Crystal record: Fe4PtCo3 (C2/m)

This crystal was built from Fe4PtPd3 (C2/m; itself made from FePd by substitution) by replacing Pd by Co.

Structure relaxed by PBEsol in the program VASP. Also run on that structure: r2SCAN (VASP). Relaxed separately: the machine-learned potential SevenNet-0.

Computing times, on virtual CPUs of a shared Intel Xeon server
Method | k-points | One run
PBEsol (VASP) | 11×11×6 | not given
r2SCAN (VASP) | 11×11×6 | not given
SevenNet-0 | n/a | under 1 s on 1 CPU
PBEsol+DMFT (w2dynamics) | 10×10×10 | 15 min on 16 CPUs
One run is the wall time to compute the 8-atom cell from scratch, at fixed geometry with those k-points, plus any analysis of its bands, orbitals and charges, which differs between methods. DMFT's k-points and times are for primitive cells, which can have fewer atoms, and one run covers its bands and all the iterations of its loop.

The density of states is a broadened average over interpolated bands, and can be 20% or more from the value at the Fermi level itself. The spins were started parallel, and another order may lie lower.

{"space_group": "C2/m (No. 12)", "abc_angstrom": [7.928, 3.616, 7.197], "angles": [90, 117.04, 90], "sites": [["Fe", "4i", 0.2475, 0, 0.116], ["Fe", "4i", 0.2563, 0, 0.639], ["Co", "4i", 0.0019, 0, 0.2422], ["Co", "2b", 0, 0.5, 0], ["Pt", "2d", 0, 0.5, 0.5]]}

At 0 K, SevenNet-0 finds no imaginary vibration in a supercell of 32 atoms.

Property | PBEsol | SevenNet-0 | r2SCAN
Formation energy (eV/atom) | 0.001 | −0.104 | n/a
Spin moment per atom (μB) | 1.89 | n/a | 2.09
Volume per atom (Å³) | 11.49 | 11.88 | n/a
Bulk modulus (GPa) | n/a | 204 | n/a
Density of states at E_F (states/eV per atom) | 1.14 | n/a | 0.91

It has no band gap in PBEsol, and the states at the Fermi level are mainly Fe d and Co d. Dynamical mean-field theory (PBEsol+DMFT in w2dynamics; U = 7.3 eV and J = 0.88 eV on Co d; U = 6.6 eV and J = 0.82 eV on Fe d) describes the paramagnet at 600 K. Such results depend on U and J. The paramagnet is a metal whose quasiparticles are damped, so its mass enhancement is rough. It has a mass enhancement of 3.5 and unscreened d moments of up to 2.0 μB.